Relaxed structures: SrCa3O4

Films of SrCa3O4 with (11-20) faces were cut to different thicknesses. Each has the bulk's composition, and bare surfaces. Indices refer to the conventional cell of the ordered crystal (R-3m). On the cubic axes of the simpler crystal in which Ca and Sr aren't told apart, (11-20) is of the type {110}. The in-plane lattice was held at the bulk's, and all atoms relaxed.

The (11-20) surface of SrCa3O4 (R-3m), 3.4 Å film, relaxed in PBEsol (Quantum ESPRESSO):
16
Lattice="11.41 0.0003 0 -1.033 5.8555 0 0 0 14.7197" pbc="T T F"
Sr 5.705 0 6.457
O 9.873 0.758 6.733
Ca 2.572 1.428 6.714
Ca -0.516 2.928 6.697
Ca 7.805 4.428 6.714
O 0.504 5.098 6.733
O 6.78 2.314 6.754
O 3.597 3.542 6.754
Ca 0 0 8.023
O 4.114 0.615 7.965
Ca 8.322 1.5 8.006
O 1.02 2.17 7.987
O 9.357 3.685 7.987
Ca 2.055 4.356 8.006
O 6.263 5.241 7.965
Sr 5.188 2.928 8.262

The (11-20) surface of SrCa3O4 (R-3m), 5.2 Å film, relaxed in PBEsol (Quantum ESPRESSO):
24
Lattice="11.41 0.0003 0 -1.033 5.8555 0 0 0 16.4393" pbc="T T F"
Sr 5.705 0 6.451
Ca 2.51 1.396 6.646
O 6.891 2.364 6.581
Ca -0.516 2.928 6.638
O 3.486 3.491 6.581
Ca 7.867 4.46 6.646
O 9.88 0.766 6.661
O 0.497 5.09 6.661
Ca 0 0 8.22
O 4.123 0.638 8.22
Ca 8.337 1.525 8.22
O 0.998 2.165 8.22
Sr 5.188 2.928 8.22
O 9.379 3.691 8.22
Ca 2.04 4.331 8.22
O 6.254 5.217 8.22
O 9.88 0.766 9.778
Ca 2.51 1.396 9.793
Ca -0.516 2.928 9.801
Ca 7.867 4.46 9.793
O 0.497 5.09 9.778
O 6.891 2.364 9.858
O 3.486 3.491 9.858
Sr 5.705 0 9.988

The (11-20) surface of SrCa3O4 (R-3m), 6.9 Å film, relaxed in PBEsol (Quantum ESPRESSO):
32
Lattice="11.41 0.0003 0 -1.033 5.8555 0 0 0 18.159" pbc="T T F"
Sr 5.705 0 6.386
O 6.87 2.305 6.63
O 3.507 3.551 6.63
O 9.9 0.765 6.724
Ca 2.51 1.424 6.668
Ca -0.516 2.928 6.686
Ca 7.867 4.432 6.668
O 0.477 5.091 6.724
O 4.104 0.658 8.012
O 6.273 5.198 8.012
Ca 8.339 1.489 8.103
O 1.017 2.184 8.128
O 9.36 3.672 8.128
Ca 2.038 4.367 8.103
Ca 0 0 8.168
Sr 5.188 2.928 8.157
Sr 5.705 0 10.002
O 9.876 0.744 10.031
Ca -0.516 2.928 9.991
O 0.501 5.112 10.031
Ca 2.555 1.439 10.056
O 6.789 2.27 10.147
O 3.588 3.586 10.147
Ca 7.822 4.416 10.056
O 0.993 2.163 11.435
O 9.384 3.693 11.435
Ca 0 0 11.473
O 4.024 0.623 11.529
Ca 8.383 1.504 11.491
Ca 1.994 4.352 11.491
O 6.353 5.232 11.529
Sr 5.188 2.928 11.773

The (11-20) surface of SrCa3O4 (R-3m), 8.6 Å film, relaxed in PBEsol (Quantum ESPRESSO):
40
Lattice="11.41 0.0003 0 -1.033 5.8555 0 0 0 19.8786" pbc="T T F"
Sr 5.705 0 6.391
O 6.901 2.322 6.581
O 3.476 3.534 6.581
O 9.913 0.772 6.718
Ca 2.487 1.405 6.667
Ca -0.516 2.928 6.701
Ca 7.89 4.45 6.667
O 0.464 5.084 6.718
O 4.095 0.666 8.077
Sr 5.188 2.928 8.113
O 6.282 5.189 8.077
Ca 0 0 8.221
Ca 8.339 1.498 8.161
O 1.011 2.174 8.212
O 9.366 3.682 8.212
Ca 2.038 4.358 8.161
Sr 5.705 0 9.939
O 9.855 0.733 9.939
Ca 2.53 1.446 9.939
O 6.85 2.256 9.939
Ca -0.516 2.928 9.939
O 3.527 3.6 9.939
Ca 7.847 4.41 9.939
O 0.522 5.123 9.939
Ca 0 0 11.658
Ca 8.339 1.498 11.718
O 1.011 2.174 11.667
O 9.366 3.682 11.667
Ca 2.038 4.358 11.718
O 4.095 0.666 11.801
Sr 5.188 2.928 11.766
O 6.282 5.189 11.801
O 9.913 0.772 13.16
Ca 2.487 1.405 13.212
Ca -0.516 2.928 13.177
Ca 7.89 4.45 13.212
O 0.464 5.084 13.16
O 6.901 2.322 13.297
O 3.476 3.534 13.297
Sr 5.705 0 13.488
